Monoclinic BaCuCoF6 from first principles

The starting structure is a calculated one from the Alexandria database (agm005071173).

The geometry is from PBEsol (our DFT code, 420 eV cutoff) under symmetry constraints. Single-point runs followed with the hybrid HSE06 (VASP). Values from the machine-learned potential PET-OMat-S follow a separate relaxation.

Computing times, on virtual CPUs of a shared AMD EPYC server
Method | k-points | One run
PBEsol (our DFT code) | 5×5×5 | 1.8 min on 1 CPU
r2SCAN (VASP) | 5×5×5 | not given
HSE06 (VASP) | 3×3×3 | not given
HISS (our DFT code) | 3×3×3 | 1.8 min on 1 CPU
PET-OMat-S | n/a | under 1 s on 1 CPU
PBEsol+DMFT (w2dynamics) | 8×8×6 | not given
One run is the wall time to compute the 9-atom cell from scratch, at fixed geometry with those k-points, plus any analysis of its bands, orbitals and charges, which differs between methods. DMFT's k-points and times are for primitive cells, which can have fewer atoms, and one run covers its bands and all the iterations of its loop.

Bulk BaCuCoF6 was computed with parallel spins. At its relaxed geometry under PBEsol, the lower of two antiparallel starts ends within 15 meV per magnetic atom, so the true order is left open.

The crystal is monoclinic (C2). Its primitive cell in POSCAR format:
BaCuCoF6
1.0
2.7965 -4.505 0.0017
2.7965 4.505 0.0017
-0.2779 0 5.4854
F Co Cu Ba
6 1 1 1
Direct
0.6187 0.6476 0.6962
0.3524 0.3813 0.3038
0.951 0.3695 0.7358
0.6305 0.049 0.2642
0.3623 0.022 0.6786
0.978 0.6377 0.3214
0.6604 0.3396 0.5
0.3197 0.6803 0.5
0.0021 0.9979 0

Property | PBEsol | HSE06 | PET-OMat-S
Band gap (eV) | 0.16 | 2.54 | n/a
Formation energy (eV/atom) | −2.338 | n/a | n/a
Spin moment per atom (μB) | 0.44 | 0.44 | n/a
Volume per atom (Å³) | 15.36 | n/a | 16.17
Bulk modulus (GPa) | 61 | n/a | 53
Shear modulus (GPa) | 17 | n/a | 17

The PBEsol gap is so narrow that the bands may be crossed or inverted. The hybrid HISS in our DFT code disagrees on the band gap, giving 3.94 eV. Dynamical mean-field theory (PBEsol+DMFT in w2dynamics; U = 8.1 eV and J = 0.88 eV on Co d; U = 9.4 eV and J = 0.98 eV on Cu d; a static U of 12 eV on F p) describes the paramagnet at 600 K. Such results depend on U and J. The paramagnet is an insulator, but the Monte Carlo doesn't settle the size of its gap. It has unscreened d moments of up to 2.9 μB.

At 0 K, PBEsol finds no imaginary vibration at the zone centre, though PET-OMat-S finds a vibration that is very soft or unstable.